Relaxed structures: ScInN2

Hydrostatic pressure was applied to ScInN2. The atoms and the lattice relaxed at each pressure.

ScInN2 (I41/amd), relaxed in r2SCAN (VASP):
{"group": "I4_1/amd", "origin": 2, "cell": {"a": 4.604, "c": 9.136}, "sites": [["In", "4b", 0, 0.25, 0.375], ["N", "8e", 0, 0.25, 0.1192], ["Sc", "4a", 0, 0.25, 0.875]]}

ScInN2 (I41/amd), at 2.5 GPa, relaxed in r2SCAN (VASP):
{"group": "I4_1/amd", "origin": 2, "cell": {"a": 4.585, "c": 9.102}, "sites": [["In", "4b", 0, 0.25, 0.375], ["N", "8e", 0, 0.25, 0.1192], ["Sc", "4a", 0, 0.25, 0.875]]}

ScInN2 (I41/amd), at 2.5 GPa, relaxed in PBEsol (VASP):
{"group": "I4_1/amd", "origin": 2, "cell": {"a": 4.564, "c": 9.045}, "sites": [["In", "4b", 0, 0.25, 0.375], ["N", "8e", 0, 0.25, 0.1185], ["Sc", "4a", 0, 0.25, 0.875]]}

ScInN2 (I41/amd), at 5 GPa, relaxed in r2SCAN (VASP):
{"group": "I4_1/amd", "origin": 2, "cell": {"a": 4.566, "c": 9.069}, "sites": [["In", "4b", 0, 0.25, 0.375], ["N", "8e", 0, 0.25, 0.1192], ["Sc", "4a", 0, 0.25, 0.875]]}

ScInN2 (I41/amd), at 7.5 GPa, relaxed in r2SCAN (VASP):
{"group": "I4_1/amd", "origin": 2, "cell": {"a": 4.549, "c": 9.038}, "sites": [["In", "4b", 0, 0.25, 0.375], ["N", "8e", 0, 0.25, 0.1192], ["Sc", "4a", 0, 0.25, 0.875]]}

ScInN2 (I41/amd), at 7.5 GPa, relaxed in PBEsol (VASP):
{"group": "I4_1/amd", "origin": 2, "cell": {"a": 4.527, "c": 8.982}, "sites": [["In", "4b", 0, 0.25, 0.375], ["N", "8e", 0, 0.25, 0.1185], ["Sc", "4a", 0, 0.25, 0.875]]}

ScInN2 (I41/amd), at 10 GPa, relaxed in r2SCAN (VASP):
{"group": "I4_1/amd", "origin": 2, "cell": {"a": 4.532, "c": 9.008}, "sites": [["In", "4b", 0, 0.25, 0.375], ["N", "8e", 0, 0.25, 0.1192], ["Sc", "4a", 0, 0.25, 0.875]]}
